Crystal record: BaSr2Zn (P4mm)

The starting structure is a calculated one from the Alexandria database (agm003191604).

Method
Our DFT code relaxed the cell in r2SCAN, with our DFT code's soft PAW datasets, plane waves to 500 eV, Gaussian smearing of 0.1 eV. A copy was also relaxed with PBEsol (our DFT code).

Computing times, on virtual CPUs of a shared Intel Xeon server
Method | k-points | One run
r2SCAN (our DFT code) | 9×9×4 | 79 s on 1 CPU
PBEsol (our DFT code) | 9×9×4 | 38 s on 1 CPU
OFR2 (VASP) | 9×9×4 | not given
MS2 (GPAW) | 9×9×4 | not given
HSE06 (our DFT code) | 7×7×3 | 2 min on 2 CPUs
One run is the wall time to compute the 4-atom cell from scratch, at fixed geometry with those k-points, plus any analysis of its bands, orbitals and charges, which differs between methods.

The plasma energy is the unscreened one, from the bands' slopes on the Fermi surface, which was sampled on a fine grid of its own, and not on the k-mesh. It is not the plasmon's energy, which is shifted by transitions between bands. Among metals that have been measured, Drude fits to optical data mostly come within 10% of such values for simple and noble metals. They are up to about 40% lower for transition metals and their compounds, and lower still for strongly correlated ones. The mean over directions is a root mean square. The resistivity is only the part that phonons cause in a perfect, ordered crystal, by the Boltzmann equation with harmonic phonons and no thermal expansion. In tests, half of 74 compounds measured 1.1 to 2 times r2SCAN's value, or 1.2 to 2.1 times PBEsol's, in part from their defects. A quarter measured more, carbides often several times as much, and a few about a third less than was computed. The mean over directions is the inverse of the mean conductivity, and is near a polycrystal's value.

Structure
{"space_group": "P4mm (No. 99)", "abc_angstrom": [4.101, 4.101, 10.545], "angles": [90, 90, 90], "sites": [["Zn", "1b", 0.5, 0.5, 0.1954], ["Sr", "1a", 0, 0, 0.3616], ["Sr", "1b", 0.5, 0.5, 0.6704], ["Ba", "1a", 0, 0, 0.0047]]}

Stability
At 0 K, r2SCAN finds no imaginary vibration in a supercell of 72 atoms.

Properties
Formation energy (eV/atom): r2SCAN gives −0.093, PBEsol gives −0.076
Volume per atom (Å³): r2SCAN gives 44.33, PBEsol gives 41.29
Resistivity from phonons at 300 K (mean over directions), in μΩ cm: r2SCAN gives 46.2, PBEsol gives 48.8
Drude plasma energy (mean over directions), in eV: r2SCAN gives 2.92, PBEsol gives 2.84

It has no band gap in r2SCAN. It has none in HSE06 either.